Computed properties of LiCuSb (P63mc)

This crystal was derived from LiZnSb (P63mc) by replacing Zn by Cu.

PBEsol: plane-wave DFT (VASP), gave the structure
PET-OMAD-S: machine-learned potential, relaxed for itself

Computing times, on virtual CPUs of a shared server
Method | k-points | One run
PBEsol (VASP) | 10×10×6 | 71 s on 1 CPU
SCAN (VASP) | 10×10×6 | 5.5 min on 2 CPUs
PET-OMAD-S | n/a | under 1 s on 1 CPU
One run is the wall time to compute the 6-atom cell from scratch, at fixed geometry with those k-points, plus any analysis of its bands, orbitals and charges, which differs between methods.

The density of states is a broadened average over interpolated bands, and can be 20% or more from the value at the Fermi level itself.

Hexagonal, P63mc (No. 186), with a = 4.340 Å, c = 6.434 Å
Li 2a (0, 0, 0.173)
Cu 2b (2/3, 1/3, 0.498)
Sb 2b (1/3, 2/3, 0.410)

Method | Formation energy (eV/atom) | Volume per atom (Å³) | Bulk modulus (GPa) | Density of states at E_F (states/eV per atom)
PBEsol | −0.277 | 17.49 | n/a | 0.46
PET-OMAD-S | −0.294 | 17.44 | 66 | n/a

It has no band gap in PBEsol, and the states at the Fermi level are mainly Sb p and Cu d.

At 0 K, PET-OMAD-S finds no imaginary vibration in a supercell of 48 atoms.